Relaxed structures: SnSi2Ge3

Biaxial strain was applied to SnSi2Ge3 in the (0001) plane. Positive strain is tensile. Indices refer to the conventional cell of the ordered crystal (P3m1). On the cubic axes of the simpler crystal in which Si and Sn aren't told apart, (0001) is of the type {111}. The atoms and the rest of the lattice relaxed, so that the only stress is the imposed one.

SnSi2Ge3 (P3m1), +1% biaxial strain in the (0001) plane, relaxed in PBEsol:
{"group": "P3m1", "cell": {"a": 4.089, "c": 9.916}, "sites": [["Ge", "1a", 0, 0, 0.2672], ["Ge", "1b", "1/3", "2/3", 0.584], ["Ge", "1c", "2/3", "1/3", 0.8989], ["Si", "1b", "1/3", "2/3", 0.3411], ["Si", "1c", "2/3", "1/3", 0.6583], ["Sn", "1a", 0, 0, 0.0006]]}

SnSi2Ge3 (P3m1), +2% biaxial strain in the (0001) plane, relaxed in PBEsol:
{"group": "P3m1", "cell": {"a": 4.129, "c": 9.877}, "sites": [["Ge", "1a", 0, 0, 0.2675], ["Ge", "1b", "1/3", "2/3", 0.5845], ["Ge", "1c", "2/3", "1/3", 0.8998], ["Si", "1b", "1/3", "2/3", 0.3406], ["Si", "1c", "2/3", "1/3", 0.658], ["Sn", "1a", 0, 0, 0.9996]]}

SnSi2Ge3 (P3m1), +3% biaxial strain in the (0001) plane, relaxed in PBEsol:
{"group": "P3m1", "cell": {"a": 4.17, "c": 9.839}, "sites": [["Ge", "1a", 0, 0, 0.2679], ["Ge", "1b", "1/3", "2/3", 0.585], ["Ge", "1c", "2/3", "1/3", 0.9007], ["Si", "1b", "1/3", "2/3", 0.34], ["Si", "1c", "2/3", "1/3", 0.6577], ["Sn", "1a", 0, 0, 0.9987]]}

SnSi2Ge3 (P3m1), +3% biaxial strain in the (0001) plane, other dimensions held, relaxed in PBEsol:
{"group": "P3m1", "cell": {"a": 4.17, "c": 9.958}, "sites": [["Ge", "1a", 0, 0, 0.2673], ["Ge", "1b", "1/3", "2/3", 0.5845], ["Ge", "1c", "2/3", "1/3", 0.9001], ["Si", "1b", "1/3", "2/3", 0.3407], ["Si", "1c", "2/3", "1/3", 0.6583], ["Sn", "1a", 0, 0, 0.9991]]}
